Relaxed structures: PbSiGe2

Films of PbSiGe2 with (100) faces were cut to different thicknesses. Each has the bulk's composition, and bare surfaces. Indices refer to the conventional cell of the ordered crystal (Pmn21). On the cubic axes of the simpler crystal in which Si and Pb aren't told apart, (100) is of the type {110}. The in-plane lattice was held at the bulk's, and all atoms relaxed.

The (100) surface of PbSiGe2 (Pmn21), 4.2 Å film, relaxed in PBE:
8
Lattice="8.522 0 0 0 6.0475 0 0 0 15.0977" pbc="T T F"
Ge 7.209 1.194 6.106
Ge 2.633 2.762 6.718
Pb 3.204 5.601 6.946
Si 0.336 2.537 7.411
Si 8.186 5.561 7.687
Pb 5.318 2.577 8.152
Ge 5.889 5.786 8.38
Ge 1.312 4.218 8.992

The (100) surface of PbSiGe2 (Pmn21), 10.5 Å film, relaxed in PBE:
20
Lattice="8.522 0 0 0 6.0475 0 0 0 21.3908" pbc="T T F"
Ge 2.927 1.685 5.942
Ge 7.764 1.173 6.376
Pb 5.42 2.682 6.872
Si 1.047 2.644 7.088
Pb 3.019 0.199 8.397
Ge 5.521 4.918 8.474
Si 7.594 0.151 8.614
Ge 0.842 4.473 8.654
Ge 7.646 1.48 10.695
Ge 2.974 1.74 10.695
Si 0.984 3.115 10.695
Pb 5.353 3.171 10.695
Ge 0.842 4.473 12.737
Si 7.594 0.151 12.777
Ge 5.521 4.918 12.916
Pb 3.019 0.199 12.994
Si 1.047 2.644 14.302
Pb 5.42 2.682 14.518
Ge 7.764 1.173 15.015
Ge 2.927 1.685 15.449
